Relaxed structures: Ga3Te4

In Ga3Te4, every Ga atom was replaced by Ti, V, Cr or In. Each began in the structure of Ga3Te4, and the atoms and the lattice relaxed within its symmetry.

Ga3Te4 (C2/m), relaxed in PBEsol (VASP):
{"group": "C2/m", "cell": {"a": 13.483, "b": 4.226, "c": 7.055, "beta": 106.31}, "sites": [["Ga", "2a", 0, 0, 0], ["Ga", "4i", 0.2006, 0.5, 0.6557], ["Te", "4i", 0.1129, 0, 0.4233], ["Te", "4i", 0.139, 0.5, 0.9771]]}

Ti3Te4 (C2/m), relaxed in PBEsol (VASP):
{"group": "C2/m", "cell": {"a": 14.145, "b": 3.733, "c": 6.964, "beta": 118.95}, "sites": [["Te", "4i", 0.1048, 0, 0.4477], ["Te", "4i", 0.135, 0.5, 0.9558], ["Ti", "2a", 0, 0, 0], ["Ti", "4i", 0.2477, 0, 0.2962]]}

Cr3Te4 (C2/m), spin-polarized, relaxed in PBEsol (VASP):
{"group": "C2/m", "cell": {"a": 13.68, "b": 3.92, "c": 6.837, "beta": 118.46}, "sites": [["Cr", "2a", 0, 0, 0], ["Cr", "4i", 0.2418, 0.5, 0.7226], ["Te", "4i", 0.1181, 0, 0.4527], ["Te", "4i", 0.132, 0.5, 0.9705]]}

Ti3Te4 (C2/m), held on the lattice of Ga3Te4, spin-polarized, relaxed in PBEsol (VASP):
{"group": "C2/m", "cell": {"a": 13.483, "b": 4.226, "c": 7.055, "beta": 106.29}, "sites": [["Te", "4i", 0.1141, 0, 0.4662], ["Te", "4i", 0.1458, 0.5, 0.017], ["Ti", "2a", 0, 0, 0], ["Ti", "4i", 0.2286, 0.5, 0.6914]]}
